Relaxed structures: Sc2TiInO

In Sc2TiInO, one Ti atom in 6 was replaced by V, Sn or W. All runs used one cell of 30 atoms, in which the atoms and the lattice relaxed.

Sc2TiInO (P4/mmm), spin-polarized, relaxed in PBEsol:
{"group": "P4/mmm", "cell": {"a": 4.433, "c": 4.092}, "sites": [["In", "1c", 0.5, 0.5, 0], ["O", "1b", 0, 0, 0.5], ["Sc", "2e", 0, 0.5, 0.5], ["Ti", "1a", 0, 0, 0]]}

Sc2TiInO (P4/mmm), spin-polarized, relaxed in HSE06:
{"group": "P4/mmm", "cell": {"a": 4.534, "c": 4.079}, "sites": [["In", "1c", 0.5, 0.5, 0], ["O", "1b", 0, 0, 0.5], ["Sc", "2e", 0, 0.5, 0.5], ["Ti", "1a", 0, 0, 0]]}

V substituting for Ti in Sc2TiInO (P4/mmm), 1 in 6, spin-polarized, relaxed in r2SCAN:
{"group": "I4/mmm", "cell": {"a": 6.351, "c": 24.828}, "sites": [["In", "4c", 0, 0.5, 0], ["In", "8g", 0, 0.5, 0.1667], ["O", "4e", 0, 0, 0.0844], ["O", "4e", 0, 0, 0.2506], ["O", "4e", 0, 0, 0.4164], ["Sc", "8f", 0.25, 0.25, 0.25], ["Sc", "16m", 0.249, 0.249, 0.0832], ["Ti", "2b", 0, 0, 0.5], ["Ti", "4e", 0, 0, 0.1683], ["Ti", "4e", 0, 0, 0.3331], ["V", "2a", 0, 0, 0]]}

V substituting for Ti in Sc2TiInO (P4/mmm), 1 in 6, spin-polarized, relaxed in PBEsol:
{"group": "I4/mmm", "cell": {"a": 6.273, "c": 24.437}, "sites": [["In", "4c", 0, 0.5, 0], ["In", "8g", 0, 0.5, 0.1662], ["O", "4e", 0, 0, 0.0826], ["O", "4e", 0, 0, 0.2498], ["O", "4e", 0, 0, "5/12"], ["Sc", "8f", 0.25, 0.25, 0.25], ["Sc", "16m", 0.2492, 0.2492, 0.082], ["Ti", "2b", 0, 0, 0.5], ["Ti", "4e", 0, 0, 0.1662], ["Ti", "4e", 0, 0, 0.3334], ["V", "2a", 0, 0, 0]]}

V substituting for Ti in Sc2TiInO (P4/mmm), 1 in 6, spin-polarized, relaxed in HSE06 (doubtful):
{"group": "I4/mmm", "cell": {"a": 6.348, "c": 25.057}, "sites": [["In", "4c", 0, 0.5, 0], ["In", "8g", 0, 0.5, 0.1664], ["O", "4e", 0, 0, 0.0836], ["O", "4e", 0, 0, 0.2552], ["O", "4e", 0, 0, 0.4158], ["Sc", "8f", 0.25, 0.25, 0.25], ["Sc", "16m", 0.2473, 0.2473, 0.0828], ["Ti", "2b", 0, 0, 0.5], ["Ti", "4e", 0, 0, 0.17], ["Ti", "4e", 0, 0, 0.335], ["V", "2a", 0, 0, 0]]}

Sn substituting for Ti in Sc2TiInO (P4/mmm), 1 in 6, spin-polarized, relaxed in r2SCAN:
{"group": "I4/mmm", "cell": {"a": 6.224, "c": 26.769}, "sites": [["In", "4c", 0, 0.5, 0], ["In", "8g", 0, 0.5, 0.1683], ["O", "4e", 0, 0, 0.1072], ["O", "4e", 0, 0, 0.2552], ["O", "4e", 0, 0, 0.4159], ["Sc", "8f", 0.25, 0.25, 0.25], ["Sc", "16m", 0.2488, 0.2488, 0.0842], ["Sn", "2a", 0, 0, 0], ["Ti", "2b", 0, 0, 0.5], ["Ti", "4e", 0, 0, 0.1777], ["Ti", "4e", 0, 0, 0.3339]]}

Sn substituting for Ti in Sc2TiInO (P4/mmm), 1 in 6, spin-polarized, relaxed in PBEsol:
{"group": "I4/mmm", "cell": {"a": 6.163, "c": 26.188}, "sites": [["In", "4c", 0, 0.5, 0], ["In", "8g", 0, 0.5, 0.1682], ["O", "4e", 0, 0, 0.1064], ["O", "4e", 0, 0, 0.2569], ["O", "4e", 0, 0, 0.4181], ["Sc", "8f", 0.25, 0.25, 0.25], ["Sc", "16m", 0.2474, 0.2474, 0.0845], ["Sn", "2a", 0, 0, 0], ["Ti", "2b", 0, 0, 0.5], ["Ti", "4e", 0, 0, 0.1783], ["Ti", "4e", 0, 0, 0.3352]]}

W substituting for Ti in Sc2TiInO (P4/mmm), 1 in 6, spin-polarized, relaxed in r2SCAN:
{"group": "I4/mmm", "cell": {"a": 6.397, "c": 24.508}, "sites": [["In", "4c", 0, 0.5, 0], ["In", "8g", 0, 0.5, 0.166], ["O", "4e", 0, 0, 0.0875], ["O", "4e", 0, 0, 0.2513], ["O", "4e", 0, 0, 0.4168], ["Sc", "8f", 0.25, 0.25, 0.25], ["Sc", "16m", 0.2476, 0.2476, 0.0794], ["Ti", "2b", 0, 0, 0.5], ["Ti", "4e", 0, 0, 0.1682], ["Ti", "4e", 0, 0, 0.3347], ["W", "2a", 0, 0, 0]]}

W substituting for Ti in Sc2TiInO (P4/mmm), 1 in 6, spin-polarized, relaxed in PBEsol:
{"group": "I4/mmm", "cell": {"a": 6.289, "c": 24.408}, "sites": [["In", "4c", 0, 0.5, 0], ["In", "8g", 0, 0.5, 0.1661], ["O", "4e", 0, 0, 0.0868], ["O", "4e", 0, 0, 0.2509], ["O", "4e", 0, 0, 0.4165], ["Sc", "8f", 0.25, 0.25, 0.25], ["Sc", "16m", 0.2489, 0.2489, 0.0804], ["Ti", "2b", 0, 0, 0.5], ["Ti", "4e", 0, 0, 0.1679], ["Ti", "4e", 0, 0, 0.3339], ["W", "2a", 0, 0, 0]]}
